Relaxed structures: KCoF3

In KCoF3, every K atom was replaced by Rb or Tl. Each began in the structure of KCoF3, and the atoms and the lattice relaxed within its symmetry.

KCoF3 (P4/mmm), spin-polarized, relaxed in optB86b-vdW (VASP):
{"group": "P4/mmm", "cell": {"a": 4.028, "c": 4.086}, "sites": [["Co", "1d", 0.5, 0.5, 0.5], ["F", "1c", 0.5, 0.5, 0], ["F", "2e", 0, 0.5, 0.5], ["K", "1a", 0, 0, 0]]}

RbCoF3 (P4/mmm), spin-polarized, relaxed in r2SCAN (VASP):
{"group": "P4/mmm", "cell": {"a": 4.08, "c": 4.124}, "sites": [["Co", "1d", 0.5, 0.5, 0.5], ["F", "1c", 0.5, 0.5, 0], ["F", "2e", 0, 0.5, 0.5], ["Rb", "1a", 0, 0, 0]]}

RbCoF3 (P4/mmm), spin-polarized, relaxed in optB86b-vdW (VASP):
{"group": "P4/mmm", "cell": {"a": 4.084, "c": 4.145}, "sites": [["Co", "1d", 0.5, 0.5, 0.5], ["F", "1c", 0.5, 0.5, 0], ["F", "2e", 0, 0.5, 0.5], ["Rb", "1a", 0, 0, 0]]}

TlCoF3 (P4/mmm), spin-polarized, relaxed in r2SCAN (VASP):
{"group": "P4/mmm", "cell": {"a": 4.091, "c": 4.141}, "sites": [["Co", "1d", 0.5, 0.5, 0.5], ["F", "1c", 0.5, 0.5, 0], ["F", "2e", 0, 0.5, 0.5], ["Tl", "1a", 0, 0, 0]]}

TlCoF3 (P4/mmm), spin-polarized, relaxed in PBEsol (Quantum ESPRESSO) (doubtful: it relaxed to a cell whose proportions differ from the given one's by over 8%):
{"group": "P4/mmm", "cell": {"a": 4.061, "c": 4.136}, "sites": [["Co", "1d", 0.5, 0.5, 0.5], ["F", "1c", 0.5, 0.5, 0], ["F", "2e", 0, 0.5, 0.5], ["Tl", "1a", 0, 0, 0]]}

TlCoF3 (P4/mmm), spin-polarized, relaxed in optB86b-vdW (VASP):
{"group": "P4/mmm", "cell": {"a": 4.093, "c": 4.171}, "sites": [["Co", "1d", 0.5, 0.5, 0.5], ["F", "1c", 0.5, 0.5, 0], ["F", "2e", 0, 0.5, 0.5], ["Tl", "1a", 0, 0, 0]]}

RbCoF3 (P4/mmm), held on the lattice of KCoF3, spin-polarized, relaxed in r2SCAN (VASP):
{"group": "P4/mmm", "cell": {"a": 4.019, "c": 4.062}, "sites": [["Co", "1d", 0.5, 0.5, 0.5], ["F", "1c", 0.5, 0.5, 0], ["F", "2e", 0, 0.5, 0.5], ["Rb", "1a", 0, 0, 0]]}

RbCoF3 (P4/mmm), held on the lattice of KCoF3, spin-polarized, relaxed in PBEsol (Quantum ESPRESSO) (doubtful: it relaxed to a cell whose proportions differ from the given one's by over 8%):
{"group": "P4/mmm", "cell": {"a": 4.001, "c": 4.059}, "sites": [["Co", "1d", 0.5, 0.5, 0.5], ["F", "1c", 0.5, 0.5, 0], ["F", "2e", 0, 0.5, 0.5], ["Rb", "1a", 0, 0, 0]]}

RbCoF3 (P4/mmm), held on the lattice of KCoF3, spin-polarized, relaxed in optB86b-vdW (VASP):
{"group": "P4/mmm", "cell": {"a": 4.028, "c": 4.086}, "sites": [["Co", "1d", 0.5, 0.5, 0.5], ["F", "1c", 0.5, 0.5, 0], ["F", "2e", 0, 0.5, 0.5], ["Rb", "1a", 0, 0, 0]]}
